Trigonal Mn2ZrGeO6 from first principles

This crystal was derived from Mn2ZrSnO6 (R3; itself made from MnSnO3 by substitution) by replacing Sn by Ge.

Structure relaxed by PBEsol in the program VASP. Relaxed separately: the machine-learned potential MACE-MPA-0.

Computing times, on virtual CPUs of a shared server
Method | k-points | One run
PBEsol (VASP) | 7×7×7 | 3.4 min on 4 CPUs
MACE-MPA-0 | n/a | under 1 s on 1 CPU
One run is the wall time to compute the 10-atom cell from scratch, at fixed geometry with those k-points, plus any analysis of its bands, orbitals and charges, which differs between methods.

The formation energy's elemental references include antiferromagnetic fcc Mn. Bulk Mn2ZrGeO6 was computed with one antiparallel order, which can lower its symmetry. At its relaxed geometry under PBEsol, the parallel order ends about 85 meV per magnetic atom higher, and no other order was tried.

The crystal is trigonal, R3 (No. 146, hexagonal axes), with a = 5.220 Å, c = 13.839 Å. Its sites are O 9b (0.3656, 0.3085, 0.0738), 9b (0.0464, 0.3368, 0.2482); Mn 3a (0, 0, 0.8712), 3a (0, 0, 0.3638); Zr 3a (0, 0, 0.1476); Ge 3a (0, 0, 0.6516). Zr has 6 O at 2.05 to 2.16 Å; Mn has 6 O at 2.05 to 2.36 Å; Ge has 6 O at 1.89 to 1.95 Å.

Property | PBEsol | MACE-MPA-0
Band gap (eV) | 1.37 | n/a
Formation energy (eV/atom) | −2.092 | n/a
Volume per atom (Å³) | 10.89 | 11.85
Bulk modulus (GPa) | n/a | 168
Harmonic-mean electron mass (m_e) | 1.297 | n/a

In PBEsol the gap is indirect; the valence edge is mainly Mn d; the conduction edge is mainly Zr d and Mn d.

At 0 K, MACE-MPA-0 finds no imaginary vibration in a supercell of 80 atoms.